Relaxed structures: Pb2TiSnO6

In Pb2TiSnO6, every Ti atom was replaced by Zr, Nb or Hf. Each began in the structure of Pb2TiSnO6, and the atoms and the lattice relaxed within its symmetry.

Pb2HfSnO6 (Pmm2), held on the lattice of Pb2TiSnO6, relaxed in PBEsol (VASP):
{"group": "Pmm2", "cell": {"a": 3.998, "b": 7.935, "c": 4.145}, "sites": [["Hf", "1c", 0.5, 0, 0.4379], ["O", "1a", 0, 0, 0.5099], ["O", "1b", 0, 0.5, 0.5095], ["O", "1c", 0.5, 0, 0.9626], ["O", "1d", 0.5, 0.5, 0.963], ["O", "2h", 0.5, 0.2513, 0.5006], ["Pb", "2g", 0, 0.2516, 0.8951], ["Sn", "1d", 0.5, 0.5, 0.4454]]}
